Relaxed structures from a DFT study of Bi on Si's site in Si2ON2 (Cmc21)

They can include metastable forms and reference structures, such as a clean host or a free molecule. Learned potentials proposed many of the starting structures, and made any amorphous part.

A periodic cell (BiN32O16Si31, charge +1), relaxed in r2SCAN:
80
Lattice="8.8846 -5.5009 0 -8.8846 -5.5009 0 0 -5.5009 -9.712" pbc="T T T"
Si -1.561 -10.181 -9.692
Si 7.074 -10.102 -9.665
Si -2.805 -7.412 -9.7
O -4.542 -12.451 -9.536
O 4.528 -12.451 -9.534
O 0.02 -9.876 -9.44
O -0.41 -14.844 -9.235
N 1.954 -11.732 -8.981
N 2.573 -9.019 -8.986
N -1.983 -11.685 -8.941
N 6.998 -11.657 -8.94
N -6.064 -8.874 -8.925
N -2.48 -8.922 -8.935
N 6.076 -8.914 -8.941
N 1.751 -6.45 -8.934
Si 1.577 -11.877 -7.304
Si -1.555 -11.84 -7.279
Si 2.857 -9.124 -7.287
Si -5.896 -9.095 -7.229
Si -2.807 -9.08 -7.249
Si 5.933 -9.051 -7.226
Si 1.539 -6.391 -7.235
Si -1.584 -6.292 -7.246
O 0.01 -12.236 -7.078
O -4.356 -9.459 -6.916
O 4.397 -9.433 -6.896
O -0.029 -6.615 -6.907
N -6.915 -10.338 -6.592
N 1.897 -10.349 -6.566
N 2.549 -13.086 -6.545
N -2.518 -13.043 -6.514
N -1.848 -10.309 -6.522
N 6.91 -10.282 -6.525
N 2.507 -7.601 -6.548
N -2.506 -7.547 -6.521
Si 1.588 -10.193 -4.882
Si -5.986 -7.461 -4.878
Si 2.914 -7.433 -4.89
Si -1.568 -4.655 -4.856
Si 1.577 -4.704 -4.897
Si -1.524 -10.154 -4.84
Si -2.859 -7.408 -4.843
Si 6.04 -7.394 -4.833
O 0.017 -4.355 -4.651
O 0.043 -9.821 -4.559
O -4.436 -7.109 -4.576
O 4.464 -7.064 -4.592
N 1.907 -11.751 -4.187
N 2.589 -8.966 -4.184
N -1.915 -11.658 -4.08
N -6.367 -8.979 -4.143
N -2.463 -8.916 -4.095
N 6.428 -8.903 -4.086
N -1.95 -6.158 -4.09
N 1.942 -6.221 -4.136
Si 2.969 -9.068 -2.528
Si -7.323 -6.422 -2.534
Si 1.561 -6.378 -2.46
Si 2.866 -3.64 -2.467
Si -2.882 -9.058 -2.437
Si -1.573 -6.338 -2.419
Si 7.311 -6.302 -2.406
Si -2.802 -3.573 -2.417
O -4.446 -9.425 -2.204
O 4.505 -9.394 -2.175
O -0.004 -6.719 -2.2
O 0.005 -12.095 -2.129
N 1.987 -10.357 -1.966
N -6.428 -7.636 -1.716
N -2.534 -7.555 -1.657
N 2.5 -7.624 -1.683
N 6.446 -7.574 -1.653
N 1.943 -4.875 -1.696
N -1.901 -4.822 -1.657
N -1.98 -10.302 -1.641
Bi 1.389 -10.083 -0.033
Si -2.973 -7.364 0
Si 2.983 -7.36 -0.037
Si 1.579 -4.722 -0.018
Si 2.837 -2.005 -0.044

A periodic cell (BiN32O16Si31, charge -1), relaxed in r2SCAN:
80
Lattice="8.8846 -5.5009 0 -8.8846 -5.5009 0 0 -5.5009 -9.712" pbc="T T T"
Si -3.061 -12.848 -9.67
Si -1.557 -10.188 -9.663
Si -2.8 -7.422 -9.695
O -4.608 -12.39 -9.535
Si 7.047 -10.072 -9.47
O 0.033 -9.932 -9.438
N 2.001 -11.739 -9.008
N 2.544 -8.98 -9.014
N -6.15 -8.909 -8.97
N 1.68 -6.31 -9.032
N -2.019 -11.681 -8.912
N -2.46 -8.924 -8.907
N 5.934 -8.888 -8.909
N 6.819 -11.66 -8.849
O -0.542 -15.095 -8.647
Si 1.481 -6.323 -7.359
Si 1.606 -11.888 -7.338
Si -1.546 -11.837 -7.262
Si -5.936 -9.128 -7.327
Si 2.809 -9.073 -7.319
Si -2.823 -9.082 -7.226
Si 5.883 -9.021 -7.188
Si -1.632 -6.275 -7.21
O 0.024 -12.202 -7.104
O -4.376 -9.462 -6.956
O -0.07 -6.573 -6.912
O 4.337 -9.335 -6.834
N 2.558 -13.113 -6.586
N -6.905 -10.351 -6.592
N 1.906 -10.352 -6.605
N 2.426 -7.561 -6.594
N -2.479 -13.035 -6.472
N -1.862 -10.311 -6.481
N -2.495 -7.574 -6.462
N 6.774 -10.304 -6.447
Si 1.634 -10.221 -4.913
Si -5.996 -7.518 -4.923
Si 2.905 -7.444 -4.946
Si 1.588 -4.747 -4.925
Si -1.494 -10.129 -4.805
Si -2.86 -7.416 -4.798
Si 6.068 -7.351 -4.795
Si -1.578 -4.652 -4.839
O 0.019 -4.415 -4.677
O 0.085 -9.819 -4.574
O -4.447 -7.172 -4.567
O 4.471 -7.056 -4.649
N 1.898 -11.803 -4.267
N -6.36 -9.027 -4.158
N 2.646 -8.989 -4.229
N 6.544 -8.836 -4.058
N 1.937 -6.258 -4.146
N -1.908 -11.607 -4
N -2.404 -8.894 -4.018
N -1.998 -6.133 -4.044
Si 3.088 -9.123 -2.566
Si -7.12 -6.367 -2.565
Si 1.557 -6.431 -2.476
Si 2.873 -3.681 -2.477
Si -2.859 -9.059 -2.359
Si -1.599 -6.328 -2.384
Si -2.65 -3.474 -2.394
Si 7.442 -6.205 -2.329
O 0.165 -11.826 -2.178
O -4.426 -9.47 -2.231
O 4.653 -9.046 -2.215
O -0.029 -6.725 -2.212
N -6.331 -5.055 -1.959
N -6.458 -7.714 -1.735
N 2.451 -7.7 -1.727
N 1.956 -4.927 -1.715
N -2.573 -7.526 -1.612
N 6.707 -7.545 -1.576
N -1.89 -4.807 -1.63
N -1.925 -10.244 -1.509
Bi 1.121 -9.88 -0.348
Si 2.964 -7.449 -0.072
Si 2.74 -1.908 -0.057
O 4.519 -7.022 -0.006
Si 1.611 -4.732 -0.034

A periodic cell (BiN32O16Si31, charge -3), relaxed in r2SCAN:
80
Lattice="8.8846 -5.5009 0 -8.8846 -5.5009 0 0 -5.5009 -9.712" pbc="T T T"
Si -1.55 -10.29 -9.685
Si -2.796 -7.53 -9.684
O -4.499 -12.411 -9.568
O 4.547 -12.594 -9.495
Si 7.274 -10.238 -9.51
O 0.025 -9.929 -9.455
N 6.009 -9.047 -9.119
N 2.576 -14.342 -8.971
N -1.92 -11.819 -8.958
N 2.082 -11.611 -8.995
N 2.564 -8.888 -9.01
N 1.763 -6.213 -8.987
N -2.495 -9.064 -8.943
N -1.905 -6.338 -8.902
O 7.887 -9.707 -7.925
Si 6.221 -9.212 -7.354
Si 1.522 -6.268 -7.37
Si -1.487 -11.931 -7.293
Si 1.703 -11.773 -7.327
Si -2.846 -9.175 -7.259
Si -5.999 -9.071 -7.346
Si 2.973 -8.979 -7.332
Si -1.563 -6.318 -7.216
O 0.119 -12.089 -7.124
O -4.43 -9.443 -7.019
O 4.528 -9.192 -7.027
O -0.006 -6.608 -6.849
N 2.577 -13.032 -6.554
N -6.944 -10.267 -6.561
N 2.051 -10.262 -6.574
N 2.495 -7.496 -6.575
N -2.278 -13.212 -6.502
N -1.941 -10.446 -6.521
N -2.406 -7.711 -6.498
N -2.399 -5.105 -6.297
Si -1.529 -10.255 -4.856
Si 1.653 -10.123 -4.904
Si -2.832 -7.521 -4.851
Si 6.089 -7.509 -4.884
Si -6.001 -7.408 -4.881
Si 2.928 -7.354 -4.944
Si 1.526 -4.644 -4.919
Si -1.676 -4.798 -4.822
O 0.049 -9.865 -4.691
O 4.524 -7.072 -4.719
O -0.079 -4.431 -4.704
O -4.411 -7.212 -4.593
N 2.578 -8.856 -4.181
N -1.889 -11.766 -4.097
N 2.005 -11.635 -4.148
N -2.457 -9.033 -4.078
N -6.496 -8.876 -4.121
N 2.016 -6.117 -4.139
N 6.387 -8.997 -4.05
N -1.931 -6.302 -4.032
Si 2.909 -9.021 -2.494
Si 1.661 -6.263 -2.469
Si -7.318 -6.224 -2.454
Si 2.827 -3.48 -2.457
Si -2.878 -9.172 -2.402
Si -1.53 -6.419 -2.397
Si 7.309 -6.38 -2.401
Si -2.848 -3.657 -2.394
O -4.489 -9.348 -2.275
O 0.012 -12.156 -2.239
O 4.452 -9.457 -2.179
O 0.081 -6.635 -2.242
N 1.805 -10.148 -1.91
N -2.449 -7.655 -1.663
N -6.39 -7.474 -1.713
N 2.677 -7.456 -1.749
N 1.926 -4.741 -1.702
N -2.061 -10.445 -1.628
N 6.468 -7.682 -1.641
N -1.935 -4.916 -1.644
Bi 0.595 -9.089 -0.392
Si -2.992 -7.489 -0.021
Si 2.978 -7.391 -0.021
Si 1.633 -4.62 -0.01
Si 2.776 -1.776 0

A periodic cell (BiN32O16Si31, charge -2, atomic moments summing to 0.7 μB), relaxed in r2SCAN:
80
Lattice="8.8846 -5.5009 0 -8.8846 -5.5009 0 0 -5.5009 -9.712" pbc="T T T"
Si -1.57 -10.264 -9.682
Si -2.805 -7.483 -9.692
O 4.549 -12.484 -9.612
O -4.573 -12.328 -9.56
Si 7.07 -10.148 -9.523
O 0.01 -9.94 -9.431
N 5.777 -9.021 -9.121
N -1.968 -11.791 -8.955
N 2.053 -11.664 -8.995
N 2.52 -8.887 -9.004
N 1.729 -6.193 -8.993
N -2.504 -9.014 -8.931
N -6.076 -8.882 -8.95
N -1.962 -6.256 -8.883
O -1.008 -14.917 -8.222
Si 6.116 -9.126 -7.364
Si -1.486 -11.91 -7.3
Si 1.685 -11.817 -7.325
Si -5.906 -9.087 -7.309
Si 2.928 -9.008 -7.324
Si 1.52 -6.28 -7.337
Si -2.821 -9.163 -7.239
Si -1.603 -6.346 -7.214
O 0.107 -12.149 -7.115
O -4.372 -9.489 -6.893
O 4.47 -9.225 -6.939
O -0.029 -6.565 -6.897
N 2.605 -13.058 -6.564
N -6.921 -10.281 -6.571
N 2.01 -10.29 -6.587
N 2.47 -7.512 -6.576
N -2.347 -13.149 -6.515
N -1.869 -10.402 -6.522
N -2.431 -7.677 -6.481
N 6.642 -10.49 -6.387
Si 1.655 -10.157 -4.91
Si -5.978 -7.451 -4.895
Si 6.07 -7.458 -4.874
Si 2.914 -7.38 -4.932
Si 1.549 -4.672 -4.913
Si -1.505 -10.222 -4.846
Si -2.827 -7.49 -4.825
Si -1.635 -4.739 -4.84
O 4.498 -7.055 -4.699
O -0.041 -4.401 -4.7
O 0.069 -9.86 -4.64
O -4.404 -7.194 -4.573
N 1.981 -11.701 -4.209
N 2.597 -8.899 -4.193
N -1.914 -11.712 -4.072
N -2.427 -8.992 -4.066
N -6.44 -8.929 -4.13
N 6.424 -8.947 -4.067
N 1.966 -6.169 -4.128
N -1.931 -6.242 -4.049
Si 2.949 -9.061 -2.511
Si -7.269 -6.305 -2.528
Si 1.598 -6.335 -2.451
Si 2.839 -3.567 -2.459
Si -2.883 -9.127 -2.405
Si -1.563 -6.392 -2.393
Si 7.345 -6.329 -2.388
Si -2.794 -3.598 -2.404
O 0.043 -12.117 -2.252
O -4.473 -9.43 -2.278
O 4.512 -9.363 -2.189
O 0.026 -6.712 -2.181
N 2.001 -10.301 -1.938
N -6.408 -7.561 -1.727
N -2.538 -7.599 -1.664
N 2.563 -7.556 -1.718
N 1.914 -4.808 -1.7
N -1.995 -10.357 -1.593
N 6.524 -7.631 -1.63
N -1.917 -4.875 -1.648
Bi 0.851 -9.678 -0.194
Si -3.073 -7.434 -0.017
Si 2.995 -7.41 -0.031
Si 1.61 -4.66 -0.007
Si 2.749 -1.804 -0.032

A periodic cell (BiN32O16Si31, atomic moments summing to 0.8 μB), relaxed in r2SCAN:
80
Lattice="8.8846 -5.5009 0 -8.8846 -5.5009 0 0 -5.5009 -9.712" pbc="T T T"
Si -3.038 -12.843 -9.699
Si -1.543 -10.181 -9.683
Si -2.796 -7.403 -9.7
O 4.522 -12.504 -9.589
O -4.59 -12.39 -9.558
Si 7.02 -10.044 -9.587
O 0.042 -9.918 -9.431
N 1.975 -11.76 -8.99
N 2.579 -9.022 -8.994
N -6.118 -8.926 -8.951
N 1.729 -6.404 -8.959
O -0.563 -14.79 -8.948
N -2.008 -11.677 -8.934
N 6.933 -11.629 -8.915
N -2.443 -8.908 -8.929
N 5.918 -8.9 -8.934
Si 1.583 -11.904 -7.318
Si -1.557 -11.835 -7.278
Si -5.91 -9.132 -7.287
Si 2.831 -9.122 -7.293
Si 1.521 -6.382 -7.285
Si -2.806 -9.071 -7.25
Si 5.883 -9.03 -7.211
Si -1.606 -6.27 -7.239
O 0.006 -12.228 -7.086
O -4.355 -9.46 -6.949
O -0.049 -6.578 -6.912
O 4.359 -9.403 -6.823
N 2.543 -13.126 -6.568
N -6.894 -10.367 -6.584
N 1.898 -10.373 -6.581
N 2.457 -7.61 -6.557
N -2.517 -13.03 -6.504
N -1.847 -10.3 -6.511
N 6.859 -10.272 -6.507
N -2.502 -7.545 -6.507
Si 1.61 -10.225 -4.893
Si -5.992 -7.508 -4.907
Si 2.906 -7.457 -4.91
Si 1.591 -4.739 -4.908
Si -1.565 -4.642 -4.86
Si -1.509 -10.134 -4.831
Si -2.859 -7.4 -4.834
Si 6.05 -7.367 -4.821
O 0.027 -4.386 -4.673
O 0.065 -9.834 -4.559
O -4.443 -7.142 -4.585
O 4.462 -7.073 -4.614
N 1.901 -11.8 -4.229
N 2.616 -8.995 -4.201
N -1.924 -11.62 -4.05
N -6.358 -9.017 -4.146
N -2.429 -8.89 -4.07
N 6.497 -8.859 -4.079
N 1.939 -6.254 -4.137
N -1.973 -6.134 -4.077
Si -7.241 -6.423 -2.553
Si 3.029 -9.105 -2.545
Si 1.565 -6.42 -2.463
Si 2.87 -3.677 -2.469
Si -2.873 -9.043 -2.415
Si -1.578 -6.326 -2.41
Si 7.362 -6.242 -2.377
Si -2.721 -3.521 -2.413
O 0.067 -11.984 -2.158
O -4.432 -9.45 -2.228
O 4.59 -9.281 -2.205
O -0.014 -6.738 -2.21
N 2.273 -10.483 -1.962
N -6.452 -7.696 -1.721
N 2.487 -7.676 -1.7
N 1.959 -4.92 -1.699
N -1.865 -4.801 -1.653
N -1.95 -10.253 -1.59
N -2.561 -7.526 -1.644
N 6.543 -7.541 -1.631
Bi 1.216 -10.035 -0.171
Si 2.972 -7.436 -0.041
Si 1.61 -4.748 -0.018
Si 2.785 -1.973 -0.043

A periodic cell (BiN32O16Si31, charge -5), relaxed in r2SCAN:
80
Lattice="8.8846 -5.5009 0 -8.8846 -5.5009 0 0 -5.5009 -9.712" pbc="T T T"
Si 1.628 -10.192 -9.678
Si 2.834 -7.384 -9.701
O -4.45 -12.524 -9.644
O 0.008 -9.928 -9.506
Bi 0.454 -14.627 -9.233
N 5.995 -9.111 -9.149
N -1.94 -11.797 -9.044
N -2.535 -9.015 -9.002
N 2.589 -8.977 -8.962
N -1.863 -6.304 -9.01
N 2.075 -11.677 -8.935
N -5.675 -8.831 -8.936
N 1.907 -6.304 -8.939
O -1.069 -13.815 -7.668
Si -1.445 -12.153 -7.371
Si 6.191 -9.002 -7.38
Si 1.713 -11.805 -7.263
Si -2.804 -9.19 -7.292
Si -5.839 -9.096 -7.332
Si 3.005 -9.058 -7.275
Si -1.492 -6.352 -7.337
Si 1.633 -6.308 -7.348
O 0.139 -11.874 -6.97
O 4.55 -9.396 -7.018
O 0.057 -6.636 -6.923
O -4.323 -9.46 -6.768
N -1.85 -10.432 -6.636
N 6.857 -10.421 -6.551
N -2.405 -7.641 -6.589
N 2.55 -13.101 -6.514
N -2.792 -12.946 -6.525
N -6.791 -10.338 -6.518
N 2.122 -10.315 -6.488
N 2.549 -7.57 -6.496
Si -1.518 -10.286 -4.979
Si -6.004 -7.455 -4.854
Si -2.824 -7.511 -4.933
Si 5.931 -7.457 -4.876
Si -1.594 -4.737 -4.928
Si 1.59 -4.693 -4.909
Si 1.645 -10.194 -4.841
Si 2.864 -7.436 -4.828
O 0.041 -9.924 -4.67
O -0.011 -4.393 -4.697
O -4.397 -7.2 -4.633
O 4.412 -7.112 -4.408
N -1.92 -11.772 -4.174
N -2.444 -9.029 -4.19
N 6.363 -9.002 -4.15
N 2.001 -11.708 -4.098
N -6.448 -8.939 -4.095
N 2.49 -8.92 -4.075
N -1.927 -6.254 -4.149
N 1.937 -6.179 -4.095
Si -2.887 -9.176 -2.533
Si -1.566 -6.408 -2.476
Si 7.316 -6.425 -2.503
Si -2.895 -3.668 -2.473
Si 2.793 -9.12 -2.359
Si -7.314 -6.258 -2.383
Si 1.61 -6.341 -2.415
Si 2.82 -3.559 -2.431
O -0.002 -12.236 -2.287
O -4.48 -9.407 -2.323
O 4.417 -9.449 -2.224
O 0.018 -6.65 -2.246
N -2.094 -10.479 -1.771
N 1.782 -10.259 -1.752
N -2.502 -7.663 -1.787
N 6.467 -7.705 -1.725
N -6.419 -7.576 -1.68
N 2.568 -7.535 -1.679
N -1.967 -4.911 -1.712
N 1.943 -4.822 -1.661
Si -2.921 -7.525 -0.101
O 4.59 -6.778 -0.056
Si 7.19 -4.721 -0.083
Si -2.834 -1.976 -0.06
Si 3.067 -7.403 -0.002
Si -1.586 -4.778 -0.019

A periodic cell (BiN32O16Si31, charge -2, atomic moments summing to 0.7 μB), relaxed in r2SCAN:
80
Lattice="8.8846 -5.5009 0 -8.8846 -5.5009 0 0 -5.5009 -9.712" pbc="T T T"
Si -3.073 -12.9 -9.662
Si -2.836 -7.465 -9.654
O 4.499 -12.544 -9.564
Si -1.564 -10.233 -9.642
O -4.591 -12.364 -9.535
Si 7.04 -10.12 -9.437
O 0.017 -9.933 -9.401
N 1.991 -11.714 -8.985
N 2.538 -8.956 -8.989
N -6.199 -8.924 -8.967
N 1.696 -6.286 -8.983
N -2 -11.743 -8.902
N -2.485 -8.979 -8.89
N 5.825 -8.964 -8.948
N 6.853 -11.722 -8.838
O -0.735 -14.996 -8.423
Si 1.481 -6.301 -7.351
Si 1.613 -11.866 -7.313
Si -5.966 -9.121 -7.329
Si 2.804 -9.044 -7.293
Si -1.543 -11.885 -7.248
Si -2.846 -9.125 -7.209
Si 5.888 -9.074 -7.21
Si -1.628 -6.31 -7.187
O 0.035 -12.194 -7.064
O -4.406 -9.466 -6.937
O -0.069 -6.562 -6.864
O 4.329 -9.305 -6.81
N 2.561 -13.093 -6.564
N -6.928 -10.323 -6.56
N 1.904 -10.331 -6.575
N 2.409 -7.544 -6.556
N -2.458 -13.098 -6.466
N -1.898 -10.365 -6.469
N 6.686 -10.386 -6.401
N -2.479 -7.627 -6.445
Si 1.623 -10.199 -4.88
Si -6.007 -7.488 -4.895
Si 2.881 -7.412 -4.924
Si 1.556 -4.708 -4.906
Si -1.524 -10.179 -4.794
Si -2.858 -7.453 -4.785
Si 6.041 -7.401 -4.798
Si -1.621 -4.69 -4.818
O -0.027 -4.399 -4.672
O 0.052 -9.851 -4.571
O -4.441 -7.185 -4.558
O 4.458 -7.055 -4.65
N 1.928 -11.759 -4.215
N 2.606 -8.945 -4.204
N -6.411 -8.98 -4.123
N 1.937 -6.206 -4.125
N -1.954 -11.651 -3.999
N -2.428 -8.938 -4.008
N 6.469 -8.889 -4.034
N -1.981 -6.184 -4.019
Si 3.01 -9.087 -2.531
Si 1.592 -6.369 -2.451
Si -7.226 -6.333 -2.509
Si -1.574 -6.364 -2.362
Si -2.739 -3.551 -2.369
Si 2.847 -3.609 -2.445
Si -2.877 -9.093 -2.346
Si 7.366 -6.276 -2.32
O 0.062 -12.053 -2.234
O -4.457 -9.446 -2.224
O 4.577 -9.303 -2.186
O 0.01 -6.709 -2.197
N 2.195 -10.385 -1.948
N -6.423 -7.623 -1.709
N 2.588 -7.575 -1.744
N 1.922 -4.852 -1.688
N -2.545 -7.569 -1.599
N 6.547 -7.585 -1.577
N -1.891 -4.842 -1.611
N -1.97 -10.301 -1.5
Bi 0.823 -9.585 -0.37
Si 2.938 -7.453 -0.034
Si 1.605 -4.701 0
Si 2.728 -1.851 -0.007

A periodic cell (BiN32O16Si31, charge -3), relaxed in r2SCAN:
80
Lattice="8.8846 -5.5009 0 -8.8846 -5.5009 0 0 -5.5009 -9.712" pbc="T T T"
Si -1.581 -10.296 -9.706
O -4.526 -12.419 -9.586
Si 7.249 -10.244 -9.626
O 0.001 -9.959 -9.46
N 5.994 -9.07 -9.156
N -1.938 -11.835 -8.991
N -7.139 -11.605 -9.022
N 2.109 -11.633 -9.015
N -2.533 -9.055 -8.968
N 2.494 -8.842 -9.028
N -5.791 -8.837 -8.949
N -1.864 -6.344 -8.948
O 7.898 -9.744 -7.993
Si 6.226 -9.224 -7.397
Si 2.963 -8.976 -7.362
Si 1.558 -6.218 -7.363
Si -1.458 -11.952 -7.334
Si 1.728 -11.796 -7.348
Si -2.786 -9.17 -7.259
Si -5.809 -9.042 -7.328
Si -1.531 -6.285 -7.268
O 0.148 -12.154 -7.167
O 4.52 -9.211 -7.077
O 0.031 -6.551 -6.873
O -4.316 -9.48 -6.789
N -2.289 -13.218 -6.551
N 2.637 -13.022 -6.564
N -1.846 -10.444 -6.573
N 2.033 -10.255 -6.607
N -6.871 -10.226 -6.591
N 2.515 -7.473 -6.614
N -2.338 -7.693 -6.531
N -2.395 -5.106 -6.327
Si 2.928 -7.356 -4.96
Si -1.51 -10.267 -4.89
Si 1.658 -10.127 -4.932
Si -2.796 -7.522 -4.888
Si 6.09 -7.523 -4.928
Si -5.961 -7.41 -4.898
Si -1.656 -4.804 -4.856
Si 1.551 -4.637 -4.947
O -0.057 -4.427 -4.76
O 0.061 -9.876 -4.68
O 4.524 -7.091 -4.741
O -4.372 -7.204 -4.603
N -1.887 -11.781 -4.153
N 2.022 -11.645 -4.195
N 2.57 -8.858 -4.201
N -2.45 -9.043 -4.119
N 6.402 -9.007 -4.09
N -6.488 -8.873 -4.137
N -1.885 -6.311 -4.058
N 2.006 -6.126 -4.146
Si -2.906 -9.19 -2.454
Si 2.906 -9.038 -2.506
Si 7.299 -6.396 -2.458
Si 1.639 -6.305 -2.466
Si -7.319 -6.24 -2.525
Si 2.799 -3.5 -2.47
Si -1.53 -6.449 -2.41
Si -2.83 -3.671 -2.433
O 0.01 -12.139 -2.307
O -4.518 -9.349 -2.305
O 4.465 -9.44 -2.233
O 0.072 -6.724 -2.189
N 1.85 -10.204 -1.933
N -2.139 -10.489 -1.692
N -2.489 -7.671 -1.702
N 6.526 -7.721 -1.676
N -6.431 -7.488 -1.732
N 2.618 -7.51 -1.726
N -1.937 -4.938 -1.67
N 1.899 -4.765 -1.715
Bi 0.789 -9.483 -0.125
Si -3.011 -7.507 -0.052
Si 3.094 -7.385 -0.028
O 4.623 -6.843 -0.007
Si 1.611 -4.641 -0.018
Si -2.788 -2.006 -0.022
Si 2.749 -1.75 -0.04

A periodic cell (BiN32O16Si31, charge -3), relaxed in r2SCAN:
80
Lattice="8.8846 -5.5009 0 -8.8846 -5.5009 0 0 -5.5009 -9.712" pbc="T T T"
Si -1.624 -10.262 -9.706
Si 7.335 -10.287 -9.655
O -4.51 -12.577 -9.547
O -0.035 -9.961 -9.47
N -1.972 -11.792 -8.975
N 2.044 -11.669 -8.991
N -7.091 -11.642 -9.003
N -2.567 -9.023 -8.972
N 6.231 -9.04 -8.999
N 2.435 -8.884 -9.008
N -1.864 -6.363 -9.001
N -5.646 -8.793 -8.914
O 8.346 -10.192 -8.022
Si -1.346 -6.14 -7.367
Si -1.524 -11.909 -7.316
Si 1.647 -11.835 -7.324
Si 5.977 -9.16 -7.295
Si -5.768 -9.032 -7.304
Si 2.822 -9.012 -7.338
Si 1.578 -6.234 -7.338
Si -2.77 -9.072 -7.25
O 0.067 -12.219 -7.14
O 4.377 -9.345 -7.071
O 0.101 -6.718 -6.793
O -4.282 -9.423 -6.717
N -1.835 -10.381 -6.573
N -6.816 -10.251 -6.574
N 1.914 -10.282 -6.582
N -2.328 -7.58 -6.564
N 2.554 -7.49 -6.595
N -2.438 -13.152 -6.55
N 2.583 -13.035 -6.542
N 6.607 -10.475 -6.4
Si -1.535 -10.222 -4.883
Si 1.608 -10.15 -4.891
Si -2.801 -7.471 -4.931
Si 6.058 -7.481 -4.886
Si -5.973 -7.414 -4.883
Si 2.906 -7.382 -4.929
Si -1.624 -4.758 -4.871
Si 1.58 -4.65 -4.939
O -0.026 -4.412 -4.752
O 4.491 -7.104 -4.657
O 0.029 -9.867 -4.606
O -4.385 -7.156 -4.627
N -1.911 -11.741 -4.15
N 1.984 -11.672 -4.175
N 2.541 -8.886 -4.183
N -2.472 -8.99 -4.126
N 6.415 -8.979 -4.101
N -6.458 -8.893 -4.122
N -1.916 -6.258 -4.07
N 1.99 -6.146 -4.132
Si -2.91 -9.17 -2.461
Si 2.885 -9.067 -2.486
Si 7.279 -6.377 -2.453
Si -7.332 -6.267 -2.497
Si 1.615 -6.33 -2.455
Si 2.798 -3.526 -2.454
Si -1.558 -6.428 -2.418
Si -2.842 -3.658 -2.446
O -0.013 -12.147 -2.295
O 4.459 -9.431 -2.258
O -4.515 -9.341 -2.266
O 0.04 -6.71 -2.196
N 1.885 -10.256 -1.891
N -2.159 -10.471 -1.69
N -2.48 -7.673 -1.676
N 6.491 -7.705 -1.696
N -6.448 -7.524 -1.712
N 2.56 -7.55 -1.697
N -1.964 -4.924 -1.671
N 1.899 -4.796 -1.702
O 4.596 -6.744 -0.082
Bi 0.864 -9.563 -0.016
Si -2.952 -7.522 -0.017
Si 3.098 -7.369 -0.016
Si 1.566 -4.678 -0.015
Si -2.839 -1.981 -0.043
Si 2.752 -1.812 -0.026
